Relaxed structures: YInAl2

Superlattices of YInAl2 and GdInAl2 were built with (001) interfaces. Each has n planes of Y and then n of Gd, and n was varied. Each stands free: its atoms and lattice relaxed, so the two kinds of layer share one in-plane lattice. The two pure crystals are given unstrained, in the same structure.

GdYIn2Al4 (P4/mmm), 1 + 1 superlattice, spin-polarized, relaxed in HSE06:
{"group": "P4/mmm", "cell": {"a": 4.416, "c": 8.651}, "sites": [["Al", "4i", 0, 0.5, 0.2509], ["Gd", "1a", 0, 0, 0], ["In", "1c", 0.5, 0.5, 0], ["In", "1d", 0.5, 0.5, 0.5], ["Y", "1b", 0, 0, 0.5]]}

GdYIn2Al4 (P4/mmm), 2 + 2 superlattice, spin-polarized, relaxed in PBEsol:
{"group": "P4/mmm", "cell": {"a": 4.38, "c": 17.118}, "sites": [["Al", "2e", 0, 0.5, 0.5], ["Al", "2f", 0, 0.5, 0], ["Al", "4i", 0, 0.5, 0.2501], ["Gd", "2g", 0, 0, 0.1255], ["In", "2h", 0.5, 0.5, 0.125], ["In", "2h", 0.5, 0.5, 0.375], ["Y", "2g", 0, 0, 0.3754]]}

GdYIn2Al4 (P4/mmm), 2 + 2 superlattice, spin-polarized, relaxed in HSE06:
{"group": "P4/mmm", "cell": {"a": 4.419, "c": 17.279}, "sites": [["Al", "2e", 0, 0.5, 0.5], ["Al", "2f", 0, 0.5, 0], ["Al", "4i", 0, 0.5, 0.2509], ["Gd", "2g", 0, 0, 0.1257], ["In", "2h", 0.5, 0.5, 0.1253], ["In", "2h", 0.5, 0.5, 0.3752], ["Y", "2g", 0, 0, 0.3757]]}

GdInAl2 (P4/mmm), spin-polarized, relaxed in HSE06:
{"group": "P4/mmm", "cell": {"a": 4.429, "c": 4.337}, "sites": [["Al", "2e", 0, 0.5, 0.5], ["Gd", "1a", 0, 0, 0], ["In", "1c", 0.5, 0.5, 0]]}
